Computed properties of CuAgCdSnSe4 (I-4)

CuAgCdSnSe4 was built from Cu2HgSnSe4 (I-42m) by replacing 50% of the Cu by Ag in an ordered pattern, then replacing Hg by Cd.

We optimised the atoms and lattice with plane-wave r2SCAN in our DFT code, keeping the symmetry. We then ran the hybrid HSE06 (our DFT code) and the hybrid revPBE0+SOC (our DFT code) on the result. For comparison we relaxed it with PBEsol (our DFT code).

Computing times, on virtual CPUs of a shared AMD EPYC server
Method | k-points | One run
r2SCAN (our DFT code) | 9×9×9 | 3.1 min on 2 CPUs
r2SCAN (VASP) | 9×9×9 | not given
PBEsol (our DFT code) | 9×9×9 | 4.5 min on 1 CPU
SCAN (GPAW) | 9×9×9 | not given
TASK (GPAW) | 9×9×9 | not given
revPBE0+SOC (our DFT code) | 5×5×5 | 3.6 min on 16 CPUs
HSE06 (our DFT code) | 5×5×5 | 87 s on 4 CPUs
One run is the wall time to compute the 8-atom cell from scratch, at fixed geometry with those k-points, plus any analysis of its bands, orbitals and charges, which differs between methods.

revPBE0 is a global hybrid on revPBE. revPBE0 typically makes a semiconductor's gap 0.6 eV too wide.

The crystal is tetragonal, I-4 (No. 82), with a = 5.984 Å, c = 11.707 Å. Its sites are Ag 2d (1/2, 0, 1/4); Cu 2c (0, 1/2, 1/4); Se 8g (0.241, 0.274, 0.1326); Sn 2b (0, 0, 1/2); Cd 2a (0, 0, 0). Cd has 4 Se at 2.68 Å; Cu has 4 Se at 2.41 Å; Ag has 4 Se at 2.64 Å.

Property | r2SCAN | HSE06 | PBEsol | revPBE0+SOC
Band gap (eV) | 0.00 | 0.59 | 0.00 | 1.16
Formation energy (eV/atom) | −0.435 | n/a | −0.317 | n/a
Volume per atom (Å³) | 26.20 | n/a | 25.53 | n/a

It has no band gap in r2SCAN.

At 0 K, the machine-learned potential PET-OMat-S finds no imaginary vibration in a supercell of 64 atoms.